Relaxed structures: BaSrTi2O6

In BaSrTi2O6, one O atom in 18 (6-fold site) was replaced by Cl or As. All runs used one cell of 30 atoms, in which the atoms and the lattice relaxed.

Cl substituting for O (6-fold site) in BaSrTi2O6 (R3m), 1 in 18, relaxed in PBEsol:
30
Lattice="-2.7783 -4.8121 0 2.8888 -4.8759 -0.0874 -0.2146 0.1239 13.8831" pbc="T T T"
Ti 0.218 -6.542 0.963
O 0.269 -8.233 2.019
O 1.708 -5.74 2.019
Ba 0.093 -3.262 2.064
O -1.118 -5.77 2.348
Ti -2.544 -4.947 3.174
Cl 1.427 -4.032 4.503
O -1.421 -3.991 4.578
O -0.032 -1.586 4.578
Sr -0.224 -6.287 4.81
Ti -0.365 -2.997 5.847
O 1.203 -7.11 6.777
O -0.199 -4.678 6.944
O 1.174 -2.301 6.944
Ba 2.682 -4.757 7.01
Ti -0.215 -6.292 8.12
O -0.098 -7.949 9.166
O 1.279 -5.565 9.166
O -1.545 -5.524 9.231
Sr -0.17 -3.11 9.275
Ti 2.681 -4.756 10.341
Ba -0.109 -6.353 11.477
O 1.294 -3.955 11.477
O -1.544 -3.921 11.5
O -0.154 -1.514 11.5
Ti -0.127 -3.135 12.626
Sr -2.943 -4.717 13.719
O -1.502 -7.135 13.783
O -0.129 -4.756 13.783
O -1.559 -2.308 13.756

As substituting for O (6-fold site) in BaSrTi2O6 (R3m), 1 in 18, relaxed in PBEsol:
30
Lattice="-2.8099 -4.8669 0 2.8519 -4.8911 -0.0569 -0.1421 0.0821 14.1126" pbc="T T T"
Ti 0.239 -6.627 1.045
O 0.196 -8.212 2.018
O 1.59 -5.797 2.018
Ba 0.113 -3.31 2.04
O -1.208 -5.792 2.261
Ti -2.521 -5.034 3.435
Sr 0.243 -6.63 4.337
O -1.465 -4.033 4.601
As 1.306 -3.998 4.647
O -0.05 -1.582 4.601
Ti -0.253 -3.098 6.227
O 0.996 -7.064 6.829
Ba 2.682 -4.793 7.189
O -0.339 -4.599 7.296
O 1.004 -2.273 7.296
Ti -0.129 -6.415 8.299
O -0.113 -8.008 9.321
O 1.259 -5.632 9.321
O -1.557 -5.59 9.49
Sr -0.064 -3.207 9.535
Ti -2.856 -4.84 10.641
O 1.252 -3.967 11.629
Ba -0.054 -6.458 11.698
O -1.573 -3.977 11.69
O -0.152 -1.516 11.69
Ti -0.01 -3.239 12.883
O -0.119 -4.793 13.94
O -1.519 -2.368 13.932
O 1.281 -2.367 13.94
Sr -2.803 -4.871 14.048
